Relaxed structures: BN

The crystal structure of BN was changed from wurtzite to zinc blende, Fmm2 or P-6m2. The composition was held, and the atoms and the lattice relaxed within each structure's symmetry.

BN (P63mc), relaxed in rev-vdW-DF2 (Quantum ESPRESSO):
{"group": "P6_3mc", "cell": {"a": 2.551, "c": 4.221}, "sites": [["B", "2b", "1/3", "2/3", 0.4997], ["N", "2b", "1/3", "2/3", 0.1253]]}

BN (F-43m), relaxed in rev-vdW-DF2 (Quantum ESPRESSO):
{"group": "F-43m", "cell": {"a": 3.62}, "sites": [["B", "4a", 0, 0, 0], ["N", "4d", 0.25, 0.25, 0.75]]}

BN (Fmm2), relaxed in rev-vdW-DF2 (Quantum ESPRESSO):
{"group": "Fmm2", "cell": {"a": 2.514, "b": 6.597, "c": 4.348}, "sites": [["B", "4a", 0, 0, 0.9999], ["N", "4a", 0, 0, 0.3334]]}

BN (Fmm2), relaxed in LDA (VASP):
{"group": "Fmm2", "cell": {"a": 2.493, "b": 6.507, "c": 4.311}, "sites": [["B", "4a", 0, 0, 0.9999], ["N", "4a", 0, 0, 0.3334]]}

BN (P-6m2), relaxed in LDA (VASP):
{"group": "P-6m2", "cell": {"a": 2.492, "c": 6.408}, "sites": [["B", "1a", 0, 0, 0], ["B", "1d", "1/3", "2/3", 0.5], ["N", "1c", "1/3", "2/3", 0], ["N", "1f", "2/3", "1/3", 0.5]]}
